Relaxed structures: Cu2AlGaO4

In Cu2AlGaO4, every Al atom was replaced by V, Fe or In. Each began in the structure of Cu2AlGaO4, and the atoms and the lattice relaxed within its symmetry.

Cu2AlGaO4 (P-6m2), relaxed in r2SCAN (our DFT code):
{"group": "P-6m2", "cell": {"a": 2.905, "c": 22.751}, "sites": [["Al", "2g", 0, 0, 0.3767], ["Cu", "1e", "2/3", "1/3", 0], ["Cu", "1f", "2/3", "1/3", 0.5], ["Cu", "2h", "1/3", "2/3", 0.2534], ["Ga", "2g", 0, 0, 0.1267], ["O", "2h", "1/3", "2/3", 0.1719], ["O", "2h", "1/3", "2/3", 0.335], ["O", "2i", "2/3", "1/3", 0.0814], ["O", "2i", "2/3", "1/3", 0.4183]]}

Cu2AlGaO4 (P-6m2), relaxed in PBEsol (our DFT code):
{"group": "P-6m2", "cell": {"a": 2.909, "c": 22.697}, "sites": [["Al", "2g", 0, 0, 0.3768], ["Cu", "1e", "2/3", "1/3", 0], ["Cu", "1f", "2/3", "1/3", 0.5], ["Cu", "2h", "1/3", "2/3", 0.2535], ["Ga", "2g", 0, 0, 0.1268], ["O", "2h", "1/3", "2/3", 0.1723], ["O", "2h", "1/3", "2/3", 0.335], ["O", "2i", "2/3", "1/3", 0.0812], ["O", "2i", "2/3", "1/3", 0.4186]]}

Cu2AlGaO4 (P-6m2), relaxed in LDA (VASP):
{"group": "P-6m2", "cell": {"a": 2.883, "c": 22.521}, "sites": [["Al", "2g", 0, 0, 0.3768], ["Cu", "1e", "2/3", "1/3", 0], ["Cu", "1f", "2/3", "1/3", 0.5], ["Cu", "2h", "1/3", "2/3", 0.2535], ["Ga", "2g", 0, 0, 0.1268], ["O", "2h", "1/3", "2/3", 0.1724], ["O", "2h", "1/3", "2/3", 0.3349], ["O", "2i", "2/3", "1/3", 0.0811], ["O", "2i", "2/3", "1/3", 0.4187]]}

Cu2AlGaO4 (P-6m2), relaxed in BEEF-vdW (VASP):
{"group": "P-6m2", "cell": {"a": 2.958, "c": 23.143}, "sites": [["Al", "2g", 0, 0, 0.3769], ["Cu", "1e", "2/3", "1/3", 0], ["Cu", "1f", "2/3", "1/3", 0.5], ["Cu", "2h", "1/3", "2/3", 0.2538], ["Ga", "2g", 0, 0, 0.1269], ["O", "2h", "1/3", "2/3", 0.172], ["O", "2h", "1/3", "2/3", 0.3358], ["O", "2i", "2/3", "1/3", 0.0818], ["O", "2i", "2/3", "1/3", 0.418]]}

Cu2AlGaO4 (P-6m2), relaxed in r2SCAN+D3(BJ)-ATM (our DFT code):
{"group": "P-6m2", "cell": {"a": 2.896, "c": 22.723}, "sites": [["Al", "2g", 0, 0, 0.3767], ["Cu", "1e", "2/3", "1/3", 0], ["Cu", "1f", "2/3", "1/3", 0.5], ["Cu", "2h", "1/3", "2/3", 0.2534], ["Ga", "2g", 0, 0, 0.1267], ["O", "2h", "1/3", "2/3", 0.172], ["O", "2h", "1/3", "2/3", 0.335], ["O", "2i", "2/3", "1/3", 0.0814], ["O", "2i", "2/3", "1/3", 0.4184]]}

Cu2AlGaO4 (P-6m2), relaxed in HSE06 (our DFT code):
{"group": "P-6m2", "cell": {"a": 2.917, "c": 22.733}, "sites": [["Al", "2g", 0, 0, 0.3767], ["Cu", "1e", "2/3", "1/3", 0], ["Cu", "1f", "2/3", "1/3", 0.5], ["Cu", "2h", "1/3", "2/3", 0.2534], ["Ga", "2g", 0, 0, 0.1267], ["O", "2h", "1/3", "2/3", 0.1717], ["O", "2h", "1/3", "2/3", 0.3351], ["O", "2i", "2/3", "1/3", 0.0817], ["O", "2i", "2/3", "1/3", 0.4182]]}

Cu2AlGaO4 (P-6m2), relaxed in AM05 (SIESTA):
{"group": "P-6m2", "cell": {"a": 2.913, "c": 22.76}, "sites": [["Al", "2g", 0, 0, 0.3768], ["Cu", "1e", "2/3", "1/3", 0], ["Cu", "1f", "2/3", "1/3", 0.5], ["Cu", "2h", "1/3", "2/3", 0.2537], ["Ga", "2g", 0, 0, 0.1268], ["O", "2h", "1/3", "2/3", 0.1725], ["O", "2h", "1/3", "2/3", 0.3352], ["O", "2i", "2/3", "1/3", 0.0813], ["O", "2i", "2/3", "1/3", 0.4185]]}

Cu2VGaO4 (P-6m2), spin-polarized, relaxed in PBEsol (our DFT code):
{"group": "P-6m2", "cell": {"a": 2.94, "c": 23.061}, "sites": [["Cu", "1e", "2/3", "1/3", 0], ["Cu", "1f", "2/3", "1/3", 0.5], ["Cu", "2h", "1/3", "2/3", 0.2488], ["Ga", "2g", 0, 0, 0.1242], ["O", "2h", "1/3", "2/3", 0.1687], ["O", "2h", "1/3", "2/3", 0.3281], ["O", "2i", "2/3", "1/3", 0.0799], ["O", "2i", "2/3", "1/3", 0.4204], ["V", "2g", 0, 0, 0.3742]]}

Cu2VGaO4 (P-6m2), spin-polarized, relaxed in BEEF-vdW (VASP):
{"group": "P-6m2", "cell": {"a": 3.014, "c": 23.442}, "sites": [["Cu", "1e", "2/3", "1/3", 0], ["Cu", "1f", "2/3", "1/3", 0.5], ["Cu", "2h", "1/3", "2/3", 0.2489], ["Ga", "2g", 0, 0, 0.1243], ["O", "2h", "1/3", "2/3", 0.1681], ["O", "2h", "1/3", "2/3", 0.3291], ["O", "2i", "2/3", "1/3", 0.0807], ["O", "2i", "2/3", "1/3", 0.4196], ["V", "2g", 0, 0, 0.3743]]}

Cu2GaFeO4 (P-6m2), spin-polarized, relaxed in PBEsol (our DFT code) (doubtful):
{"group": "P-6m2", "cell": {"a": 2.895, "c": 22.708}, "sites": [["Cu", "1e", "2/3", "1/3", 0], ["Cu", "1f", "2/3", "1/3", 0.5], ["Cu", "2h", "1/3", "2/3", 0.2543], ["Fe", "2g", 0, 0, 0.3769], ["Ga", "2g", 0, 0, 0.127], ["O", "2h", "1/3", "2/3", 0.1728], ["O", "2h", "1/3", "2/3", 0.3345], ["O", "2i", "2/3", "1/3", 0.0812], ["O", "2i", "2/3", "1/3", 0.4193]]}

Cu2InGaO4 (P-6m2), relaxed in r2SCAN (our DFT code):
{"group": "P-6m2", "cell": {"a": 3.132, "c": 23.096}, "sites": [["Cu", "1e", "2/3", "1/3", 0], ["Cu", "1f", "2/3", "1/3", 0.5], ["Cu", "2h", "1/3", "2/3", 0.2417], ["Ga", "2g", 0, 0, 0.1209], ["In", "2g", 0, 0, 0.3709], ["O", "2h", "1/3", "2/3", 0.162], ["O", "2h", "1/3", "2/3", 0.3213], ["O", "2i", "2/3", "1/3", 0.0797], ["O", "2i", "2/3", "1/3", 0.4204]]}

Cu2InGaO4 (P-6m2), relaxed in PBEsol (our DFT code):
{"group": "P-6m2", "cell": {"a": 3.135, "c": 23.029}, "sites": [["Cu", "1e", "2/3", "1/3", 0], ["Cu", "1f", "2/3", "1/3", 0.5], ["Cu", "2h", "1/3", "2/3", 0.2416], ["Ga", "2g", 0, 0, 0.1208], ["In", "2g", 0, 0, 0.3708], ["O", "2h", "1/3", "2/3", 0.1621], ["O", "2h", "1/3", "2/3", 0.321], ["O", "2i", "2/3", "1/3", 0.0795], ["O", "2i", "2/3", "1/3", 0.4207]]}

Cu2InGaO4 (P-6m2), relaxed in LDA (VASP):
{"group": "P-6m2", "cell": {"a": 3.104, "c": 22.874}, "sites": [["Cu", "1e", "2/3", "1/3", 0], ["Cu", "1f", "2/3", "1/3", 0.5], ["Cu", "2h", "1/3", "2/3", 0.2414], ["Ga", "2g", 0, 0, 0.1207], ["In", "2g", 0, 0, 0.3707], ["O", "2h", "1/3", "2/3", 0.162], ["O", "2h", "1/3", "2/3", 0.3206], ["O", "2i", "2/3", "1/3", 0.0794], ["O", "2i", "2/3", "1/3", 0.4208]]}

Cu2InGaO4 (P-6m2), relaxed in BEEF-vdW (VASP):
{"group": "P-6m2", "cell": {"a": 3.2, "c": 23.517}, "sites": [["Cu", "1e", "2/3", "1/3", 0], ["Cu", "1f", "2/3", "1/3", 0.5], ["Cu", "2h", "1/3", "2/3", 0.2422], ["Ga", "2g", 0, 0, 0.1211], ["In", "2g", 0, 0, 0.3711], ["O", "2h", "1/3", "2/3", 0.1622], ["O", "2h", "1/3", "2/3", 0.3221], ["O", "2i", "2/3", "1/3", 0.08], ["O", "2i", "2/3", "1/3", 0.4201]]}

Cu2InGaO4 (P-6m2), relaxed in r2SCAN+D3(BJ)-ATM (our DFT code):
{"group": "P-6m2", "cell": {"a": 3.122, "c": 23.077}, "sites": [["Cu", "1e", "2/3", "1/3", 0], ["Cu", "1f", "2/3", "1/3", 0.5], ["Cu", "2h", "1/3", "2/3", 0.2416], ["Ga", "2g", 0, 0, 0.1208], ["In", "2g", 0, 0, 0.3708], ["O", "2h", "1/3", "2/3", 0.162], ["O", "2h", "1/3", "2/3", 0.3211], ["O", "2i", "2/3", "1/3", 0.0796], ["O", "2i", "2/3", "1/3", 0.4205]]}

Cu2InGaO4 (P-6m2), relaxed in HSE06 (our DFT code):
{"group": "P-6m2", "cell": {"a": 3.143, "c": 23.083}, "sites": [["Cu", "1e", "2/3", "1/3", 0], ["Cu", "1f", "2/3", "1/3", 0.5], ["Cu", "2h", "1/3", "2/3", 0.242], ["Ga", "2g", 0, 0, 0.121], ["In", "2g", 0, 0, 0.371], ["O", "2h", "1/3", "2/3", 0.162], ["O", "2h", "1/3", "2/3", 0.3219], ["O", "2i", "2/3", "1/3", 0.08], ["O", "2i", "2/3", "1/3", 0.4201]]}

Cu2InGaO4 (P-6m2), relaxed in AM05 (SIESTA):
{"group": "P-6m2", "cell": {"a": 3.148, "c": 23.129}, "sites": [["Cu", "1e", "2/3", "1/3", 0], ["Cu", "1f", "2/3", "1/3", 0.5], ["Cu", "2h", "1/3", "2/3", 0.2416], ["Ga", "2g", 0, 0, 0.1208], ["In", "2g", 0, 0, 0.3708], ["O", "2h", "1/3", "2/3", 0.162], ["O", "2h", "1/3", "2/3", 0.321], ["O", "2i", "2/3", "1/3", 0.0796], ["O", "2i", "2/3", "1/3", 0.4205]]}

Cu2VGaO4 (P-6m2), held on the lattice of Cu2AlGaO4, spin-polarized, relaxed in r2SCAN (our DFT code):
{"group": "P-6m2", "cell": {"a": 2.905, "c": 22.751}, "sites": [["Cu", "1e", "2/3", "1/3", 0], ["Cu", "1f", "2/3", "1/3", 0.5], ["Cu", "2h", "1/3", "2/3", 0.2482], ["Ga", "2g", 0, 0, 0.124], ["O", "2h", "1/3", "2/3", 0.1681], ["O", "2h", "1/3", "2/3", 0.3274], ["O", "2i", "2/3", "1/3", 0.0799], ["O", "2i", "2/3", "1/3", 0.4206], ["V", "2g", 0, 0, 0.374]]}

Cu2VGaO4 (P-6m2), held on the lattice of Cu2AlGaO4, spin-polarized, relaxed in PBEsol (our DFT code):
{"group": "P-6m2", "cell": {"a": 2.909, "c": 22.697}, "sites": [["Cu", "1e", "2/3", "1/3", 0], ["Cu", "1f", "2/3", "1/3", 0.5], ["Cu", "2h", "1/3", "2/3", 0.2487], ["Ga", "2g", 0, 0, 0.1242], ["O", "2h", "1/3", "2/3", 0.1686], ["O", "2h", "1/3", "2/3", 0.3279], ["O", "2i", "2/3", "1/3", 0.0798], ["O", "2i", "2/3", "1/3", 0.4205], ["V", "2g", 0, 0, 0.3741]]}

Cu2VGaO4 (P-6m2), held on the lattice of Cu2AlGaO4, spin-polarized, relaxed in BEEF-vdW (VASP):
{"group": "P-6m2", "cell": {"a": 2.958, "c": 23.144}, "sites": [["Cu", "1e", "2/3", "1/3", 0], ["Cu", "1f", "2/3", "1/3", 0.5], ["Cu", "2h", "1/3", "2/3", 0.2486], ["Ga", "2g", 0, 0, 0.1242], ["O", "2h", "1/3", "2/3", 0.1682], ["O", "2h", "1/3", "2/3", 0.3284], ["O", "2i", "2/3", "1/3", 0.0803], ["O", "2i", "2/3", "1/3", 0.42], ["V", "2g", 0, 0, 0.3741]]}
